Relaxed structures: LaAu4AgGa2

In LaAu4AgGa2, one Ag atom in 4 was replaced by Li, Pd or Cd. All runs used one cell of 32 atoms, in which the atoms and the lattice relaxed.

Li substituting for Ag in LaAu4AgGa2 (R-3m), 1 in 4, relaxed in r2SCAN:
{"group": "R-3m", "cell": {"a": 8.944, "c": 27.463}, "sites": [["Ag", "9e", 0, 0.5, 0], ["Au", "6c", 0, 0, 0.1004], ["Au", "6c", 0, 0, 0.3745], ["Au", "18h", 0.0033, 0.5016, 0.8976], ["Au", "18h", 0.013, 0.5065, 0.6323], ["Ga", "6c", 0, 0, 0.2594], ["Ga", "18h", 0.0025, 0.5013, 0.7392], ["La", "3b", 0, 0, 0.5], ["La", "9d", 0, 0.5, 0.5], ["Li", "3a", 0, 0, 0]]}

Li substituting for Ag in LaAu4AgGa2 (R-3m), 1 in 4, relaxed in PBEsol:
{"group": "R-3m", "cell": {"a": 8.91, "c": 26.781}, "sites": [["Ag", "9e", 0, 0.5, 0], ["Au", "6c", 0, 0, 0.1001], ["Au", "6c", 0, 0, 0.3726], ["Au", "18h", 0.0031, 0.5015, 0.8971], ["Au", "18h", 0.0131, 0.5065, 0.6323], ["Ga", "6c", 0, 0, 0.2604], ["Ga", "18h", 0.001, 0.5005, 0.7407], ["La", "3b", 0, 0, 0.5], ["La", "9d", 0, 0.5, 0.5], ["Li", "3a", 0, 0, 0]]}

Pd substituting for Ag in LaAu4AgGa2 (R-3m), 1 in 4, relaxed in r2SCAN:
{"group": "R-3m", "cell": {"a": 8.895, "c": 27.972}, "sites": [["Ag", "9e", 0, 0.5, 0], ["Au", "6c", 0, 0, 0.1017], ["Au", "6c", 0, 0, 0.3738], ["Au", "18h", 0.0002, 0.5001, 0.8977], ["Au", "18h", 0.0021, 0.5011, 0.6278], ["Ga", "6c", 0, 0, 0.2607], ["Ga", "18h", 0.002, 0.501, 0.7386], ["La", "3b", 0, 0, 0.5], ["La", "9d", 0, 0.5, 0.5], ["Pd", "3a", 0, 0, 0]]}

Pd substituting for Ag in LaAu4AgGa2 (R-3m), 1 in 4, relaxed in PBEsol:
{"group": "R-3m", "cell": {"a": 8.867, "c": 27.257}, "sites": [["Ag", "9e", 0, 0.5, 0], ["Au", "6c", 0, 0, 0.1019], ["Au", "6c", 0, 0, 0.3728], ["Au", "18h", 0.0001, 0.5001, 0.8974], ["Au", "18h", 0.002, 0.501, 0.6285], ["Ga", "6c", 0, 0, 0.2603], ["Ga", "18h", 0.0018, 0.5009, 0.7393], ["La", "3b", 0, 0, 0.5], ["La", "9d", 0, 0.5, 0.5], ["Pd", "3a", 0, 0, 0]]}

Cd substituting for Ag in LaAu4AgGa2 (R-3m), 1 in 4, relaxed in r2SCAN:
{"group": "R-3m", "cell": {"a": 8.891, "c": 28.391}, "sites": [["Ag", "9e", 0, 0.5, 0], ["Au", "6c", 0, 0, 0.1031], ["Au", "6c", 0, 0, 0.3735], ["Au", "18h", 0.0005, 0.5003, 0.8974], ["Au", "18h", 0.0009, 0.5004, 0.375], ["Cd", "3a", 0, 0, 0], ["Ga", "6c", 0, 0, 0.2583], ["Ga", "18h", 0.0022, 0.5011, 0.2571], ["La", "3b", 0, 0, 0.5], ["La", "9d", 0, 0.5, 0.5]]}

Cd substituting for Ag in LaAu4AgGa2 (R-3m), 1 in 4, relaxed in PBEsol:
{"group": "R-3m", "cell": {"a": 8.885, "c": 27.462}, "sites": [["Ag", "9e", 0, 0.5, 0], ["Au", "6c", 0, 0, 0.1034], ["Au", "6c", 0, 0, 0.3717], ["Au", "18h", 0.0002, 0.5001, 0.8971], ["Au", "18h", 0.0016, 0.5008, 0.3735], ["Cd", "3a", 0, 0, 0], ["Ga", "6c", 0, 0, 0.2578], ["Ga", "18h", 0.0024, 0.5012, 0.2573], ["La", "3b", 0, 0, 0.5], ["La", "9d", 0, 0.5, 0.5]]}
